Relaxed structures: MgSn2O3

One point defect at a time was put into MgSn2O3: O vacancy (2-fold site); Mg-on-Sn antisite; O interstitial. The perfect cell has 24 atoms. Its lattice was held, and the atoms relaxed.

A neutral O vacancy (2-fold site) in MgSn2O3 (Pmmn), 24-atom cell, spin-polarized, relaxed in r2SCAN+D3(BJ):
{"group": "Amm2", "cell": {"a": 11.374, "b": 7.564, "c": 9.52}, "sites": [["Mg", "2b", 0.5, 0, 0.3084], ["Mg", "2b", 0.5, 0, 0.8065], ["Mg", "4d", 0, 0.2492, 0.6855], ["O", "2a", 0, 0, 0.2447], ["O", "4c", 0.3288, 0, 0.252], ["O", "4c", 0.3291, 0, 0.7541], ["O", "4e", 0.5, 0.2497, 0.2448], ["O", "8f", 0.1654, 0.2472, 0.7497], ["Sn", "4c", 0.1645, 0, 0.3671], ["Sn", "4c", 0.1654, 0, 0.8719], ["Sn", "8f", 0.3295, 0.2494, 0.6328]]}

A neutral O vacancy (2-fold site) in MgSn2O3 (Pmmn), 24-atom cell, spin-polarized, relaxed in rVV10:
{"group": "Amm2", "cell": {"a": 11.797, "b": 7.688, "c": 9.764}, "sites": [["Mg", "2b", 0.5, 0, 0.288], ["Mg", "2b", 0.5, 0, 0.7917], ["Mg", "4d", 0, 0.2438, 0.1823], ["O", "2a", 0, 0, 0.2412], ["O", "4c", 0.3261, 0, 0.253], ["O", "4c", 0.3323, 0, 0.7651], ["O", "4e", 0.5, 0.2488, 0.228], ["O", "8f", 0.157, 0.2334, 0.7538], ["Sn", "4c", 0.1608, 0, 0.3711], ["Sn", "4c", 0.1753, 0, 0.8861], ["Sn", "8f", 0.322, 0.2465, 0.6333]]}

A neutral Mg-on-Sn antisite in MgSn2O3 (Pmmn), 24-atom cell, relaxed in r2SCAN+D3(BJ):
24
Lattice="-3.7818 0 -4.7602 3.7818 0 -4.7602 0 -11.3744 0" pbc="T T T"
O 0.069 -1.926 -9.359
Mg -0.01 -11.315 -9.054
Sn -0.021 -7.602 -8.508
Sn 0.096 -3.851 -8.35
Sn -1.891 -9.455 -5.982
Sn 1.891 -9.46 -6.012
Sn -1.891 -1.909 -5.812
Mg -1.891 -5.712 -5.423
Mg 1.891 -5.618 -5.341
Mg 1.891 -1.957 -5.022
O 1.891 -11.373 -4.933
O 0.022 -9.422 -4.892
O -1.891 -7.63 -4.855
O 1.891 -7.584 -4.898
O -1.891 -11.307 -4.812
O -0.016 -5.684 -4.796
O -1.891 -3.81 -4.848
O -0.069 -1.926 -4.599
O 1.891 -3.827 -4.472
Mg 0.01 -11.315 -4.294
Sn 0.021 -7.602 -3.748
Sn -0.096 -3.851 -3.59
O -0.022 -9.422 -0.132
O 0.016 -5.684 -0.036

A neutral Mg-on-Sn antisite in MgSn2O3 (Pmmn), 24-atom cell, relaxed in rVV10:
24
Lattice="-3.8439 0 -4.8819 3.8439 0 -4.8819 0 -11.7972 0" pbc="T T T"
O 0.013 -5.895 -9.665
O 0.062 -1.978 -9.642
Mg 0.002 -11.763 -9.465
Sn -0.018 -7.932 -8.673
Sn 0.087 -3.925 -8.541
Sn 1.922 -9.766 -6.164
Sn -1.922 -9.749 -6.155
Sn -1.922 -2.045 -6.018
Mg -1.922 -5.925 -5.379
Mg 1.922 -5.84 -5.295
Mg 1.922 -2.036 -5.2
O 1.922 -0.037 -5.171
O -1.922 -11.741 -5.109
O 0.025 -9.799 -4.986
O -1.922 -7.893 -4.959
O 1.922 -7.847 -4.986
O -1.922 -3.965 -4.955
O -0.013 -5.895 -4.783
O -0.062 -1.978 -4.76
Mg -0.002 -11.763 -4.583
O 1.922 -3.938 -4.647
Sn 0.018 -7.932 -3.791
Sn -0.087 -3.925 -3.659
O -0.025 -9.799 -0.105

A neutral O interstitial in MgSn2O3 (Pmmn), 24-atom cell, relaxed in r2SCAN+D3(BJ):
25
Lattice="-3.7818 0 -4.7602 3.7818 0 -4.7602 0 -11.3744 0" pbc="T T T"
O 0.07 -2.022 -9.309
Mg 0.071 -11.325 -8.954
Sn 0.071 -7.52 -8.74
Sn 0.071 -4.011 -8.649
O 0.071 -4.83 -6.856
Sn -1.796 -9.497 -6.047
Sn 1.939 -9.499 -6.047
Sn -1.764 -1.958 -5.706
Sn 1.906 -1.959 -5.707
Mg -1.487 -5.589 -5.558
Mg 1.629 -5.589 -5.559
O -1.729 -7.582 -5.044
O 1.872 -7.582 -5.044
O 0.071 -9.525 -4.943
O -1.836 -0.028 -4.762
O 1.978 -0.026 -4.764
O -1.78 -3.819 -4.527
O 1.923 -3.82 -4.528
O 0.072 -1.942 -4.526
O 0.071 -5.698 -4.296
Mg 0.071 -11.339 -4.171
Sn 0.071 -7.723 -3.707
Sn 0.071 -3.798 -3.321
O 0.072 -5.645 -0.37
O 0.072 -9.443 -0.215

A neutral O interstitial in MgSn2O3 (Pmmn), 24-atom cell, relaxed in rVV10:
25
Lattice="-3.8439 0 -4.8819 3.8439 0 -4.8819 0 -11.7972 0" pbc="T T T"
O 0.072 -2.113 -9.476
Mg 0.072 -11.755 -9.321
Sn 0.072 -7.777 -8.965
Sn 0.072 -4.185 -8.822
O 0.072 -5.063 -6.999
Sn -1.822 -9.786 -6.217
Sn 1.967 -9.786 -6.218
Sn -1.8 -2.085 -5.833
Sn 1.945 -2.085 -5.833
Mg -1.505 -5.786 -5.638
Mg 1.648 -5.786 -5.639
O -1.749 -7.814 -5.19
O 1.894 -7.813 -5.19
O 0.073 -9.884 -5.051
O -1.871 -0.046 -4.973
O 2.015 -0.045 -4.974
O -1.811 -3.992 -4.609
O 1.956 -3.993 -4.609
O 0.073 -2.002 -4.628
Mg 0.073 -11.776 -4.426
O 0.072 -5.903 -4.36
Sn 0.072 -7.994 -3.8
Sn 0.072 -3.95 -3.362
O 0.073 -5.824 -0.372
O 0.072 -9.793 -0.203
